Relaxed structures: ScAl

In ScAl, a fraction x of the Sc atoms was replaced by Ni. Every composition used one cell of 8 atoms with 4 of these sites, and the atoms and the lattice relaxed.

Sc3NiAl4 (Im-3m), unstable to distortion according to a learned potential, relaxed in LDA (GPAW):
{"group": "Im-3m", "cell": {"a": 6.439}, "sites": [["Al", "8c", 0.25, 0.25, 0.25], ["Ni", "2a", 0, 0, 0], ["Sc", "6b", 0, 0, 0.5]]}

ScNiAl2 (P4/mmm), relaxed in PBEsol (VASP):
{"group": "P4/mmm", "cell": {"a": 3.883, "c": 4.068}, "sites": [["Al", "2f", 0, 0.5, 0], ["Ni", "1b", 0, 0, 0.5], ["Sc", "1d", 0.5, 0.5, 0.5]]}

ScNiAl2 (P4/mmm), relaxed in LDA (GPAW):
{"group": "P4/mmm", "cell": {"a": 3.84, "c": 4.02}, "sites": [["Al", "2f", 0, 0.5, 0], ["Ni", "1b", 0, 0, 0.5], ["Sc", "1d", 0.5, 0.5, 0.5]]}

ScNi3Al4 (Im-3m), unstable to distortion according to a learned potential, relaxed in LDA (GPAW):
{"group": "Im-3m", "cell": {"a": 5.946}, "sites": [["Al", "8c", 0.25, 0.25, 0.25], ["Ni", "6b", 0, 0, 0.5], ["Sc", "2a", 0, 0, 0]]}
